Relaxed structures: Cs2ThH2S4

In Cs2ThH2S4, one S atom in 16 (next to 2 Th) was replaced by P, Se or Br. All runs used one cell of 36 atoms, in which the atoms and the lattice relaxed.

Cs2ThH2S4 (P-1), relaxed in r2SCAN:
{"group": "P-1", "cell": {"a": 4.148, "b": 7.663, "c": 9.214, "alpha": 113.27, "beta": 102.65, "gamma": 91.04}, "sites": [["Cs", "2i", 0.1446, 0.6327, 0.2786], ["H", "2i", 0.1462, 0.8813, 0.6568], ["S", "2i", 0.1728, 0.1701, 0.3525], ["S", "2i", 0.4963, 0.7608, 0.9997], ["Th", "1a", 0, 0, 0]]}

Cs2ThH2S4 (P-1), relaxed in r2SCAN+D4:
{"group": "P-1", "cell": {"a": 4.133, "b": 7.609, "c": 9.155, "alpha": 113.13, "beta": 102.7, "gamma": 91.02}, "sites": [["Cs", "2i", 0.1449, 0.6325, 0.2793], ["H", "2i", 0.1467, 0.8833, 0.6563], ["S", "2i", 0.1732, 0.1698, 0.3539], ["S", "2i", 0.4964, 0.759, 0.9996], ["Th", "1a", 0, 0, 0]]}

Cs2ThH2S4 (P-1), relaxed in HISS:
{"group": "P-1", "cell": {"a": 4.126, "b": 7.665, "c": 9.179, "alpha": 113.25, "beta": 102.6, "gamma": 91.19}, "sites": [["Cs", "2i", 0.1462, 0.6311, 0.2775], ["H", "2i", 0.1444, 0.8802, 0.6531], ["S", "2i", 0.1719, 0.1703, 0.3519], ["S", "2i", 0.4954, 0.761, 0], ["Th", "1a", 0, 0, 0]]}

P substituting for S (next to 2 Th) in Cs2ThH2S4 (P-1), 1 in 16, spin-polarized, relaxed in r2SCAN:
36
Lattice="2.1893 -3.8937 -8.2618 -6.3267 3.6628 -8.2556 8.2288 7.5745 0.0173" pbc="T T T"
Cs 0.032 3.548 -14.162
H -1.318 -0.552 -13.711
H 2.783 7.016 -13.684
S 4.085 7.359 -13.601
S -2.135 3.679 -11.148
S 2.024 3.708 -11.143
S 6.318 3.709 -11.145
H -0.82 3.955 -11.058
H 3.358 3.852 -11.022
Cs -2.113 -0.12 -10.561
Cs 2.037 -0.095 -10.611
Cs 1.983 7.448 -10.543
Th 2.205 -3.873 -8.256
S -0.093 1.841 -8.257
P 4.172 1.789 -8.263
S 8.41 1.843 -8.254
S -4.215 1.858 -8.254
Th -2.16 3.691 -8.256
S -4.257 5.545 -8.264
Th 1.985 3.642 -8.242
Th 6.301 3.643 -8.249
S 4.125 5.375 -8.224
S -0.079 5.489 -8.241
S 8.32 5.5 -8.234
Cs 2.088 -0.117 -5.891
Cs 2.008 7.442 -5.91
Cs 6.167 7.435 -5.935
H 5.027 3.284 -5.48
H 0.623 3.464 -5.428
S -2.206 3.681 -5.362
S 1.951 3.675 -5.349
S 6.302 3.704 -5.349
S 0.015 0.012 -2.886
H 1.31 0.379 -2.815
H 5.416 8 -2.842
Cs 4.143 3.808 -2.385

P substituting for S (next to 2 Th) in Cs2ThH2S4 (P-1), 1 in 16, spin-polarized, relaxed in PBEsol:
36
Lattice="2.1749 -3.781 -8.1283 -6.2423 3.5875 -8.1254 8.1252 7.3769 -0.0062" pbc="T T T"
Cs 0.062 3.486 -13.93
H -1.312 -0.517 -13.573
H 2.726 6.862 -13.546
S 4.041 7.207 -13.397
S -2.091 3.611 -10.989
S 2.022 3.604 -10.978
S 6.25 3.611 -10.992
H 3.36 3.784 -10.772
H -0.77 3.913 -10.819
Cs 2.019 -0.07 -10.456
Cs -2.079 -0.102 -10.4
Cs 1.974 7.266 -10.393
S 4.216 -1.878 -8.152
Th 2.184 -3.744 -8.121
P 4.136 1.69 -8.115
S -4.158 1.82 -8.117
S -0.099 1.78 -8.132
Th 1.979 3.54 -8.114
Th 6.226 3.543 -8.131
Th -2.123 3.633 -8.137
S 4.084 5.271 -8.111
S -0.051 5.393 -8.127
S 8.211 5.401 -8.127
S -0.088 9.143 -8.14
Cs 6.089 7.26 -5.861
Cs 2.063 -0.097 -5.781
Cs 1.988 7.266 -5.826
H 5.012 3.103 -5.513
H 0.565 3.377 -5.412
S -2.18 3.621 -5.279
S 1.906 3.581 -5.261
S 6.26 3.614 -5.273
S 0.002 0.013 -2.846
H 5.374 7.799 -2.755
H 1.297 0.426 -2.714
Cs 4.092 3.721 -2.386

P substituting for S (next to 2 Th) in Cs2ThH2S4 (P-1), 1 in 16, spin-polarized, relaxed in r2SCAN+D4:
36
Lattice="2.1804 -3.868 -8.2234 -6.3013 3.628 -8.2123 8.1976 7.5162 0.0218" pbc="T T T"
Cs 0.036 3.507 -14.08
H -1.32 -0.566 -13.645
H 2.768 6.942 -13.609
S 4.068 7.288 -13.52
S -2.122 3.648 -11.102
S 2.024 3.674 -11.095
S 6.292 3.676 -11.098
H 3.356 3.83 -10.962
H -0.809 3.932 -10.999
Cs 2.026 -0.098 -10.567
Cs -2.106 -0.125 -10.516
Cs 1.979 7.385 -10.494
Th 2.194 -3.845 -8.218
P 4.158 1.748 -8.219
S -4.199 1.826 -8.213
S -0.092 1.808 -8.216
Th 1.982 3.607 -8.198
Th 6.273 3.607 -8.206
Th -2.151 3.659 -8.215
S 4.109 5.346 -8.18
S -0.075 5.455 -8.197
S 8.283 5.466 -8.189
Cs 2.077 -0.122 -5.852
Cs 2.001 7.379 -5.867
Cs 6.142 7.373 -5.895
H 5.008 3.231 -5.45
H 0.618 3.424 -5.398
S -2.2 3.643 -5.325
S 1.946 3.638 -5.309
S 6.278 3.666 -5.311
S 0.012 0.014 -2.881
H 1.303 0.396 -2.8
H 5.396 7.95 -2.824
Cs 4.13 3.779 -2.381
S 2.061 1.889 -0.009
S 6.198 5.678 0.009

P substituting for S (next to 2 Th) in Cs2ThH2S4 (P-1), 1 in 16, spin-polarized, relaxed in HISS:
36
Lattice="2.1875 -3.8957 -8.2401 -6.3007 3.6649 -8.2286 8.1922 7.5678 0.0145" pbc="T T T"
Th -4.095 -0.215 -16.463
Cs 0.04 3.539 -14.135
H -1.301 -0.545 -13.638
H 2.778 7.014 -13.618
S 4.072 7.351 -13.57
S -2.127 3.669 -11.107
S 2.01 3.713 -11.106
S 6.302 3.708 -11.111
H -0.818 3.938 -11.059
H 3.338 3.854 -11.029
Cs 2.028 -0.099 -10.572
Cs -2.107 -0.117 -10.524
Cs 1.964 7.447 -10.509
S -0.092 1.836 -8.231
P 4.155 1.781 -8.246
S 8.376 1.833 -8.231
S -4.199 1.852 -8.226
Th 1.973 3.641 -8.221
Th 6.284 3.641 -8.23
Th -2.152 3.685 -8.23
S 4.112 5.366 -8.206
S -4.236 5.535 -8.237
S -0.081 5.485 -8.218
S 8.298 5.491 -8.215
Cs 2.091 -0.125 -5.885
Cs 2.006 7.436 -5.9
Cs 6.152 7.424 -5.925
H 5 3.32 -5.426
H 0.623 3.471 -5.384
S -2.193 3.682 -5.351
S 1.943 3.684 -5.343
S 6.277 3.714 -5.345
S 0.021 0.004 -2.871
H 5.396 7.992 -2.861
H 1.311 0.359 -2.832
Cs 4.118 3.804 -2.366

P substituting for S (next to 2 Th) in Cs2ThH2S4 (P-1), 1 in 16, spin-polarized, relaxed in HSE06:
36
Lattice="2.1991 -3.9134 -8.2773 -6.3283 3.691 -8.2686 8.2248 7.6056 0.01" pbc="T T T"
Cs 0.035 3.57 -14.206
H -1.301 -0.538 -13.731
H 2.791 7.061 -13.711
S 4.094 7.4 -13.647
S -2.141 3.695 -11.152
S 2.014 3.727 -11.151
S 6.323 3.727 -11.154
H 3.348 3.874 -11.053
H -0.825 3.97 -11.084
Cs -2.111 -0.112 -10.576
Cs 2.047 -0.093 -10.618
Cs 1.972 7.487 -10.562
P 4.172 1.822 -8.282
S -4.217 1.883 -8.265
S -0.093 1.867 -8.272
S 8.413 1.863 -8.274
Th -6.309 3.704 -8.264
Th -2.162 3.707 -8.27
Th 1.976 3.664 -8.26
Th 6.316 3.663 -8.269
S -0.086 5.503 -8.259
S 8.338 5.506 -8.255
S -4.255 5.552 -8.278
S 4.129 5.372 -8.248
Cs 6.175 7.466 -5.956
Cs 2.106 -0.119 -5.916
Cs 2.009 7.479 -5.93
H 5.032 3.317 -5.49
H 0.626 3.495 -5.436
S -2.198 3.71 -5.387
S 1.955 3.706 -5.379
S 6.307 3.737 -5.379
S 0.016 0.002 -2.876
H 5.412 8.032 -2.855
H 1.311 0.368 -2.824
Cs 4.129 3.83 -2.378

Se substituting for S (next to 2 Th) in Cs2ThH2S4 (P-1), 1 in 16, relaxed in r2SCAN:
36
Lattice="2.183 -3.9632 -8.2138 -6.2985 3.7204 -8.2017 8.1923 7.6976 0.0193" pbc="T T T"
Cs 0.022 3.566 -14.109
H -1.294 -0.572 -13.623
H 2.754 7.102 -13.595
S 4.054 7.446 -13.499
S -2.108 3.713 -11.095
S 2.054 3.758 -11.083
S 6.251 3.768 -11.087
H -0.802 4.028 -10.998
H 3.363 4.061 -10.973
Cs -2.08 -0.104 -10.49
Cs 2.06 -0.128 -10.513
Cs 1.956 7.59 -10.47
Se 4.147 1.781 -8.198
S -4.195 1.884 -8.205
S -0.036 1.907 -8.201
S 8.318 1.911 -8.204
Th -6.29 3.715 -8.198
Th -2.14 3.72 -8.204
Th 2.007 3.756 -8.192
Th 6.243 3.762 -8.197
S -4.233 5.537 -8.204
S 4.104 5.546 -8.186
S -0.086 5.566 -8.196
S 8.294 5.577 -8.185
Cs 2.095 -0.165 -5.893
Cs 1.983 7.571 -5.893
Cs 6.143 7.578 -5.907
H 0.693 3.411 -5.404
H 4.926 3.394 -5.422
S -2.173 3.717 -5.312
S 1.992 3.757 -5.305
S 6.215 3.774 -5.308
S 0.016 -0.008 -2.888
H 1.311 0.356 -2.798
H 5.373 8.063 -2.793
Cs 4.108 3.84 -2.306

Se substituting for S (next to 2 Th) in Cs2ThH2S4 (P-1), 1 in 16, relaxed in PBEsol:
36
Lattice="2.1653 -3.8748 -8.0717 -6.2241 3.6538 -8.0614 8.0986 7.5373 0.0063" pbc="T T T"
Cs 0.033 3.506 -13.868
H -1.295 -0.571 -13.442
H 2.706 6.944 -13.423
S 4.013 7.311 -13.267
S -2.074 3.644 -10.923
S 2.039 3.682 -10.909
S 6.192 3.692 -10.918
H -0.763 3.987 -10.761
H 3.352 4.014 -10.734
Cs -2.05 -0.092 -10.314
Cs 2.041 -0.115 -10.339
Cs 1.939 7.442 -10.302
Se 4.106 1.725 -8.055
S -4.145 1.831 -8.06
S -0.03 1.853 -8.059
S 8.228 1.854 -8.068
Th -6.216 3.649 -8.058
Th -2.113 3.654 -8.069
Th 1.99 3.686 -8.056
Th 6.177 3.691 -8.066
S -4.183 5.457 -8.077
S -0.08 5.484 -8.066
S 4.063 5.462 -8.059
S 8.207 5.491 -8.061
Cs 2.073 -0.156 -5.788
Cs 1.962 7.423 -5.797
Cs 6.076 7.428 -5.815
H 0.66 3.32 -5.368
H 4.867 3.289 -5.393
S -2.149 3.654 -5.213
S 1.966 3.685 -5.206
S 6.157 3.704 -5.215
S 0.012 -0.012 -2.851
H 1.309 0.386 -2.697
H 5.337 7.924 -2.705
Cs 4.064 3.761 -2.279

Se substituting for S (next to 2 Th) in Cs2ThH2S4 (P-1), 1 in 16, relaxed in r2SCAN+D4:
36
Lattice="2.1711 -3.937 -8.1778 -6.2755 3.6828 -8.1624 8.1655 7.6414 0.0266" pbc="T T T"
Cs 0.021 3.528 -14.033
H -1.297 -0.595 -13.555
H 2.74 7.02 -13.521
S 4.037 7.373 -13.421
S -2.1 3.684 -11.052
S 2.048 3.729 -11.037
S 6.229 3.74 -11.041
H -0.796 4.01 -10.948
H 3.355 4.042 -10.923
Cs 2.048 -0.132 -10.47
Cs -2.075 -0.11 -10.449
Cs 1.949 7.525 -10.422
Se 4.132 1.749 -8.162
S -4.18 1.845 -8.168
S -0.034 1.873 -8.164
S 8.286 1.88 -8.164
Th -6.267 3.677 -8.159
Th -2.133 3.685 -8.164
Th 2 3.722 -8.151
Th 6.218 3.73 -8.155
S -4.219 5.5 -8.161
S -0.085 5.532 -8.152
S 4.088 5.516 -8.141
S 8.262 5.546 -8.139
Cs 2.086 -0.168 -5.859
Cs 1.978 7.507 -5.853
Cs 6.123 7.515 -5.866
H 4.905 3.346 -5.387
H 0.687 3.362 -5.371
S -2.166 3.677 -5.276
S 1.984 3.713 -5.268
S 6.191 3.733 -5.271
S 0.017 -0.003 -2.884
H 1.308 0.374 -2.788
H 5.359 8.022 -2.777
Cs 4.094 3.81 -2.299

Br substituting for S (next to 2 Th) in Cs2ThH2S4 (P-1), 1 in 16, spin-polarized, relaxed in r2SCAN:
36
Lattice="2.1595 -3.9602 -8.1878 -6.2547 3.7253 -8.1848 8.1694 7.7466 0.0114" pbc="T T T"
Cs 0.073 3.586 -14.059
H -1.289 -0.462 -13.565
H 2.754 7.15 -13.551
S 4.047 7.522 -13.455
S -2.086 3.754 -11.082
S 2.12 3.691 -11.047
S 6.15 3.706 -11.044
H -0.779 4.071 -10.991
H 3.368 4.19 -10.95
Cs 2.031 -0.14 -10.499
Cs -2.061 -0.069 -10.423
Cs 1.974 7.697 -10.417
Th 2.165 -3.934 -8.179
S 0.071 -2.045 -8.185
Br 4.13 1.688 -8.152
S -4.163 1.909 -8.204
S -0.004 1.937 -8.187
S 8.27 1.97 -8.181
Th -2.121 3.76 -8.19
Th 1.958 3.862 -8.184
Th 6.257 3.876 -8.177
S -4.204 5.609 -8.165
S 4.087 5.635 -8.183
S -0.071 5.665 -8.199
Cs 2.039 -0.178 -5.868
Cs 2.003 7.65 -5.949
Cs 6.106 7.691 -5.946
H 0.803 3.247 -5.405
H 4.802 3.598 -5.421
S 2.055 3.743 -5.317
S 6.141 3.734 -5.312
S -2.126 3.75 -5.3
S 0.002 0.054 -2.886
H 1.322 0.319 -2.789
H 5.338 7.682 -2.771
Cs 4.126 3.829 -2.289

Br substituting for S (next to 2 Th) in Cs2ThH2S4 (P-1), 1 in 16, spin-polarized, relaxed in PBEsol:
36
Lattice="2.1409 -3.8763 -8.0405 -6.1628 3.6614 -8.0349 8.0567 7.5918 -0.0043" pbc="T T T"
Cs 0.082 3.529 -13.806
H -1.295 -0.456 -13.374
H 2.709 7.018 -13.385
S 4.01 7.397 -13.212
S 2.102 3.601 -10.87
S 6.07 3.627 -10.868
S -2.043 3.677 -10.895
H -0.727 4.009 -10.735
H 3.359 4.112 -10.702
Cs 2.017 -0.137 -10.324
Cs -2.015 -0.049 -10.231
Cs 1.953 7.565 -10.243
S -4.103 1.858 -8.053
S -0.062 5.592 -8.064
S 4.039 5.567 -8.066
Th 2.143 -3.845 -8.032
S 0.081 -1.968 -8.037
Br 4.079 1.648 -8.014
S 0.011 1.883 -8.018
S 8.161 1.911 -8.037
Th -2.083 3.697 -8.041
Th 1.946 3.795 -8.049
Th 6.174 3.807 -8.043
S -4.139 5.537 -8.027
Cs 1.978 7.511 -5.859
Cs 6.023 7.545 -5.852
Cs 2.019 -0.171 -5.757
H 0.806 3.176 -5.39
H 4.694 3.508 -5.376
S -2.103 3.684 -5.189
S 2.062 3.692 -5.221
S 6.047 3.653 -5.218
S 0.002 0.053 -2.847
H 1.334 0.308 -2.675
H 5.288 7.536 -2.666
Cs 4.074 3.755 -2.257

Br substituting for S (next to 2 Th) in Cs2ThH2S4 (P-1), 1 in 16, spin-polarized, relaxed in r2SCAN+D4:
36
Lattice="2.1535 -3.9383 -8.1498 -6.2278 3.6924 -8.1385 8.1358 7.6897 0.0154" pbc="T T T"
Cs 0.076 3.548 -13.977
H -1.286 -0.489 -13.495
H 2.743 7.072 -13.473
S 4.033 7.451 -13.371
S -2.074 3.723 -11.034
S 2.116 3.662 -10.997
S 6.128 3.671 -10.998
H -0.769 4.051 -10.935
H 3.361 4.171 -10.897
Cs 2.027 -0.143 -10.453
Cs -2.049 -0.074 -10.377
Cs 1.965 7.634 -10.367
S -4.146 1.875 -8.162
S -0.068 5.633 -8.151
Th 2.157 -3.913 -8.142
S 0.073 -2.024 -8.145
Br 4.115 1.658 -8.109
S 0.002 1.903 -8.144
S 8.236 1.934 -8.14
Th -2.109 3.726 -8.146
Th 1.956 3.828 -8.139
Th 6.23 3.842 -8.135
S -4.186 5.574 -8.119
S 4.072 5.606 -8.138
Cs 1.995 7.589 -5.907
Cs 6.083 7.626 -5.903
Cs 2.034 -0.183 -5.832
H 0.798 3.203 -5.372
H 4.78 3.551 -5.385
S -2.119 3.712 -5.259
S 2.048 3.706 -5.275
S 6.118 3.696 -5.274
S 0.002 0.054 -2.882
H 1.319 0.327 -2.777
H 5.321 7.635 -2.752
Cs 4.109 3.805 -2.281

Br substituting for S (next to 2 Th) in Cs2ThH2S4 (P-1), 1 in 16, spin-polarized, relaxed in HISS:
36
Lattice="2.165 -3.9759 -8.1535 -6.2377 3.7215 -8.1328 8.1435 7.7427 0.0159" pbc="T T T"
Th -4.041 -0.227 -16.276
Cs 0.081 3.552 -13.993
H -1.275 -0.503 -13.45
H 2.771 7.115 -13.433
S 4.051 7.506 -13.376
S 2.108 3.65 -10.982
S -2.095 3.745 -11.017
S 6.158 3.681 -10.983
H -0.8 4.081 -10.96
H 3.338 4.172 -10.926
Cs 2.032 -0.167 -10.433
Cs -2.055 -0.067 -10.344
Cs 1.964 7.728 -10.336
S -4.149 1.867 -8.15
S -0.081 5.667 -8.158
S 0.096 -2.042 -8.144
Br 4.119 1.721 -8.111
S -0.007 1.938 -8.139
S 8.257 1.938 -8.137
Th -2.156 3.757 -8.139
Th 1.897 3.868 -8.142
Th 6.311 3.866 -8.136
S -4.189 5.641 -8.118
S 4.082 5.555 -8.143
Cs 2.056 -0.217 -5.853
Cs 2.004 7.653 -5.924
Cs 6.102 7.682 -5.938
H 4.811 3.55 -5.373
H 0.814 3.229 -5.329
S -2.129 3.745 -5.264
S 2.052 3.742 -5.297
S 6.139 3.708 -5.286
S 0.006 0.05 -2.87
H 1.314 0.336 -2.807
H 5.332 7.693 -2.801
Cs 4.106 3.831 -2.267

Br substituting for S (next to 2 Th) in Cs2ThH2S4 (P-1), 1 in 16, spin-polarized, relaxed in HSE06 (doubtful):
36
Lattice="2.1773 -3.9957 -8.2137 -6.2585 3.7665 -8.2019 8.1636 7.7948 0.0026" pbc="T T T"
Cs 0.083 3.611 -14.109
H -1.285 -0.47 -13.583
H 2.751 7.211 -13.579
S 4.044 7.586 -13.506
S 2.105 3.675 -11.062
S 6.201 3.724 -11.064
S -2.105 3.763 -11.093
H -0.799 4.088 -11.017
H 3.347 4.19 -10.985
Cs 2.047 -0.19 -10.527
Cs -2.063 -0.075 -10.428
Cs 1.957 7.83 -10.434
S 0.115 -1.97 -8.206
Br 4.132 1.756 -8.18
S -4.173 1.946 -8.219
S 8.289 1.887 -8.196
S -0.013 2.02 -8.2
Th -2.191 3.798 -8.21
Th 10.265 3.833 -8.196
Th 1.932 3.911 -8.217
Th 6.415 3.892 -8.214
S -4.206 5.648 -8.196
S 4.106 5.561 -8.221
S -0.09 5.673 -8.234
Cs 2.011 7.747 -5.975
Cs 6.123 7.731 -5.996
Cs 2.077 -0.239 -5.885
H 4.854 3.63 -5.467
H 0.819 3.301 -5.415
S 2.064 3.813 -5.363
S -2.141 3.79 -5.328
S 6.188 3.773 -5.35
S -0.023 0.035 -2.883
H 1.293 0.308 -2.788
H 5.372 7.753 -2.812
Cs 4.12 3.86 -2.305
